Relaxed structures: HIrS2

In HIrS2, every H atom was replaced by Li, Na or K. Each began in the structure of HIrS2, and the atoms and the lattice relaxed within its symmetry.

HIrS2 (P3m1), relaxed in PBEsol (Quantum ESPRESSO):
{"group": "P3m1", "cell": {"a": 3.614, "c": 5.305}, "sites": [["H", "1b", "1/3", "2/3", 0.4438], ["Ir", "1a", 0, 0, 0.9941], ["S", "1b", "1/3", "2/3", 0.1833], ["S", "1c", "2/3", "1/3", 0.7686]]}

HIrS2 (P3m1), relaxed in r2SCAN (VASP):
{"group": "P3m1", "cell": {"a": 3.629, "c": 5.52}, "sites": [["H", "1b", "1/3", "2/3", 0.4305], ["Ir", "1a", 0, 0, 0.9976], ["S", "1b", "1/3", "2/3", 0.1846], ["S", "1c", "2/3", "1/3", 0.7771]]}

LiIrS2 (P3m1), relaxed in PBEsol (Quantum ESPRESSO):
{"group": "P3m1", "cell": {"a": 3.626, "c": 5.947}, "sites": [["Ir", "1a", 0, 0, 0.9513], ["Li", "1b", "1/3", "2/3", 0.5396], ["S", "1b", "1/3", "2/3", 0.1405], ["S", "1c", "2/3", "1/3", 0.7584]]}

LiIrS2 (P3m1), relaxed in r2SCAN (VASP):
{"group": "P3m1", "cell": {"a": 3.633, "c": 6.027}, "sites": [["Ir", "1a", 0, 0, 0.9533], ["Li", "1b", "1/3", "2/3", 0.539], ["S", "1b", "1/3", "2/3", 0.1438], ["S", "1c", "2/3", "1/3", 0.7537]]}

NaIrS2 (P3m1), unstable to distortion according to a learned potential, relaxed in PBEsol (Quantum ESPRESSO):
{"group": "P3m1", "cell": {"a": 3.647, "c": 6.69}, "sites": [["Ir", "1a", 0, 0, 0.955], ["Na", "1b", "1/3", "2/3", 0.5242], ["S", "1b", "1/3", "2/3", 0.1224], ["S", "1c", "2/3", "1/3", 0.7882]]}

NaIrS2 (P3m1), unstable to distortion according to a learned potential, relaxed in r2SCAN (VASP):
{"group": "P3m1", "cell": {"a": 3.661, "c": 6.718}, "sites": [["Ir", "1a", 0, 0, 0.955], ["Na", "1b", "1/3", "2/3", 0.526], ["S", "1b", "1/3", "2/3", 0.1259], ["S", "1c", "2/3", "1/3", 0.7829]]}

KIrS2 (P3m1), unstable to distortion according to a learned potential, relaxed in PBEsol (Quantum ESPRESSO):
{"group": "P3m1", "cell": {"a": 3.698, "c": 7.195}, "sites": [["Ir", "1a", 0, 0, 0.953], ["K", "1b", "1/3", "2/3", 0.5241], ["S", "1b", "1/3", "2/3", 0.1067], ["S", "1c", "2/3", "1/3", 0.806]]}

KIrS2 (P3m1), unstable to distortion according to a learned potential, relaxed in r2SCAN (VASP):
{"group": "P3m1", "cell": {"a": 3.711, "c": 7.344}, "sites": [["Ir", "1a", 0, 0, 0.9542], ["K", "1b", "1/3", "2/3", 0.5218], ["S", "1b", "1/3", "2/3", 0.1092], ["S", "1c", "2/3", "1/3", 0.8046]]}
